Relaxed structures: LiO2Cl

Sheets with different numbers of (001) layers were taken from layered LiO2Cl, stacked as in the bulk. Each sheet stands free in vacuum, and its atoms and in-plane lattice relaxed.

LiO2Cl (P42/ncm), relaxed in HSE06+D3 (VASP):
{"group": "P4_2/ncm", "origin": 2, "cell": {"a": 4.694, "c": 10.195}, "sites": [["Cl", "4e", 0.25, 0.25, 0.4325], ["Li", "4b", 0.25, 0.75, 0.25], ["O", "8i", 0.0588, 0.0588, 0.3441]]}

A sheet of LiO2Cl (P42/ncm), 1 layer, relaxed in HSE06+D3 (VASP):
8
Lattice="4.5589 0 0 0 4.5589 0 0 0 16.7725" pbc="T T F"
Cl 2.279 0 6.454
O 3.177 0.898 7.346
O 1.382 3.661 7.346
Li 0 0 8.386
Li 2.279 2.279 8.386
O 0.898 1.382 9.426
O 3.661 3.177 9.426
Cl 0 2.279 10.319

A sheet of LiO2Cl (P42/ncm), 1 layer, relaxed in rev-vdW-DF2 (VASP):
8
Lattice="4.6277 0 0 0 4.6277 0 0 0 16.7725" pbc="T T F"
Cl 2.314 0 6.459
O 3.239 0.925 7.363
O 1.389 3.702 7.363
Li 0 0 8.386
Li 2.314 2.314 8.386
O 0.925 1.389 9.409
O 3.702 3.239 9.409
Cl 0 2.314 10.314

A sheet of LiO2Cl (P42/ncm), 1 layer, relaxed in r2SCAN+D3(BJ) (VASP):
8
Lattice="4.5379 0 0 0 4.5379 0 0 0 16.7725" pbc="T T F"
Cl 2.269 0 6.458
O 3.182 0.913 7.355
O 1.355 3.624 7.355
Li 0 0 8.386
Li 2.269 2.269 8.386
O 0.913 1.355 9.417
O 3.624 3.182 9.417
Cl 0 2.269 10.314

A sheet of LiO2Cl (P42/ncm), 2 layers, relaxed in HSE06+D3 (VASP):
16
Lattice="4.6194 0.0107 0 0.0107 4.6194 0 0 0 21.805" pbc="T T F"
Cl 2.31 0.005 6.364
O 3.209 0.904 7.254
O 1.421 3.726 7.254
Li 0 0 8.265
Li 2.315 2.315 8.265
O 0.903 1.412 9.266
O 3.727 3.218 9.266
Cl 0.005 2.31 10.168
Cl 2.31 0.005 11.637
O 1.412 0.903 12.539
O 3.218 3.727 12.539
Li 0 0 13.54
Li 2.315 2.315 13.54
O 3.726 1.421 14.551
O 0.904 3.209 14.551
Cl 0.005 2.31 15.441

A sheet of LiO2Cl (P42/ncm), 2 layers, relaxed in rev-vdW-DF2 (VASP):
16
Lattice="4.6614 0.0187 0 0.0187 4.6614 0 0 0 21.805" pbc="T T F"
Cl 2.331 0.009 6.393
O 3.257 0.935 7.297
O 1.423 3.745 7.297
Li 0 0 8.302
Li 2.34 2.34 8.302
O 0.932 1.408 9.304
O 3.748 3.272 9.304
Cl 0.009 2.331 10.229
Cl 2.331 0.009 11.577
O 1.408 0.932 12.501
O 3.272 3.748 12.501
Li 0 0 13.503
Li 2.34 2.34 13.503
O 3.745 1.423 14.508
O 0.935 3.257 14.508
Cl 0.009 2.331 15.412

A sheet of LiO2Cl (P42/ncm), 2 layers, relaxed in r2SCAN+D3(BJ) (VASP):
16
Lattice="4.5802 0.0155 0 0.0155 4.5802 0 0 0 21.805" pbc="T T F"
Cl 2.29 0.008 6.372
O 3.204 0.922 7.267
O 1.391 3.674 7.267
Li 0 0 8.279
Li 2.298 2.298 8.279
O 0.919 1.378 9.286
O 3.676 3.217 9.286
Cl 0.008 2.29 10.2
Cl 2.29 0.008 11.605
O 1.378 0.919 12.519
O 3.217 3.676 12.519
Li 0 0 13.526
Li 2.298 2.298 13.526
O 3.674 1.391 14.538
O 0.922 3.204 14.538
Cl 0.008 2.29 15.433

A sheet of LiO2Cl (P42/ncm), 3 layers, relaxed in HSE06+D3 (VASP):
24
Lattice="4.6465 0 0 0 4.6465 0 0 0 26.8376" pbc="T T F"
Cl 2.323 0 6.333
O 3.222 0.899 7.223
O 1.424 3.747 7.223
Li 0 0 8.219
Li 2.323 2.323 8.219
O 0.898 1.426 9.209
O 3.749 3.221 9.209
Cl 0 2.323 10.111
Cl 2.323 0 11.533
O 1.426 0.897 12.435
O 3.22 3.749 12.435
Li 0 0 13.419
Li 2.323 2.323 13.419
O 3.749 1.426 14.403
O 0.897 3.22 14.403
Cl 0 2.323 15.305
Cl 2.323 0 16.727
O 3.221 0.898 17.628
O 1.426 3.749 17.628
Li 0 0 18.619
Li 2.323 2.323 18.619
O 0.899 1.424 19.615
O 3.747 3.222 19.615
Cl 0 2.323 20.505

A sheet of LiO2Cl (P42/ncm), 3 layers, relaxed in rev-vdW-DF2 (VASP):
24
Lattice="4.671 0 0 0 4.671 0 0 0 26.8376" pbc="T T F"
Cl 2.336 0 6.336
O 3.261 0.926 7.24
O 1.41 3.745 7.24
Li 0 0 8.238
Li 2.336 2.336 8.238
O 0.924 1.412 9.239
O 3.748 3.259 9.239
Cl 0 2.336 10.163
Cl 2.336 0 11.501
O 1.413 0.923 12.425
O 3.259 3.748 12.425
Li 0 0 13.419
Li 2.336 2.336 13.419
O 3.748 1.413 14.412
O 0.923 3.259 14.412
Cl 0 2.336 15.337
Cl 2.336 0 16.675
O 3.259 0.924 17.598
O 1.412 3.748 17.598
Li 0 0 18.599
Li 2.336 2.336 18.599
O 0.926 1.41 19.597
O 3.745 3.261 19.597
Cl 0 2.336 20.502

A sheet of LiO2Cl (P42/ncm), 3 layers, relaxed in r2SCAN+D3(BJ) (VASP):
24
Lattice="4.6038 0 0 0 4.6038 0 0 0 26.8376" pbc="T T F"
Cl 2.302 0 6.352
O 3.216 0.914 7.249
O 1.388 3.689 7.249
Li 0 0 8.247
Li 2.302 2.302 8.247
O 0.912 1.39 9.243
O 3.692 3.214 9.243
Cl 0 2.302 10.156
Cl 2.302 0 11.514
O 1.39 0.912 12.427
O 3.213 3.692 12.427
Li 0 0 13.419
Li 2.302 2.302 13.419
O 3.692 1.39 14.41
O 0.912 3.213 14.41
Cl 0 2.302 15.324
Cl 2.302 0 16.682
O 3.214 0.912 17.595
O 1.39 3.692 17.595
Li 0 0 18.591
Li 2.302 2.302 18.591
O 0.914 1.388 19.589
O 3.689 3.216 19.589
Cl 0 2.302 20.485
